BiSb3Se2Te4 (Imm2)

The starting structure is that of Sb2Te3 (Immm), with 1/4 of the Sb replaced by Bi and 1/3 of the Te replaced by Se in one ordered arrangement.

Structure relaxed by r2SCAN in the program VASP. Relaxed separately: PBEsol (VASP) and the machine-learned potential PET-MAD-S 1.6.

Computing times, on virtual CPUs of a shared server
Method | k-points | One run
r2SCAN (VASP) | 8×8×8 | not given
r2SCAN (GPAW) | 8×8×8 | 46 min on 8 CPUs
PBEsol (VASP) | 8×8×8 | not given
TPSS (VASP) | 8×8×8 | not given
PET-MAD-S 1.6 | n/a | under 1 s on 1 CPU
One run is the wall time to compute the 10-atom cell from scratch, at fixed geometry with those k-points, plus any analysis of its bands, orbitals and charges, which differs between methods.

A machine-learned potential finds that this structure, once disturbed, distorts and gains at least 93 meV per atom. The density of states is a broadened average over interpolated bands, and can be 20% or more from the value at the Fermi level itself. The k-mesh alone can make changes of about 3% in the density of states, so its trend here is hardly resolved.

The crystal is orthorhombic (Imm2). Its primitive cell in POSCAR format:
BiSb3Se2Te4
1.0
-4.2428 0 0
0 6.3929 0
2.1214 -3.1964 -11.3074
Se Sb Te Bi
2 3 4 1
Direct
0.4974 0.4974 0.9947
0.5007 0.0007 0.0015
0.9047 0.4047 0.8095
0.3112 0.8112 0.6224
0.6912 0.1912 0.3824
0.9024 0.9024 0.8049
0.0992 0.0992 0.1983
0.3098 0.3098 0.6196
0.6919 0.6919 0.3838
0.0915 0.5915 0.183

Method | Formation energy (eV/atom) | Volume per atom (Å³) | Density of states at E_F (states/eV per atom)
r2SCAN | 0.017 | 30.67 | 0.54
PBEsol | −0.024 | 29.24 | 0.60
PET-MAD-S 1.6 | −0.021 | 30.75 | n/a

It has no band gap in r2SCAN, and the states at the Fermi level are mainly Se p, Sb p and Te p.

At 0 K, PET-MAD-S 1.6 finds it unstable, with imaginary vibration at the zone centre (down to 28i cm⁻¹).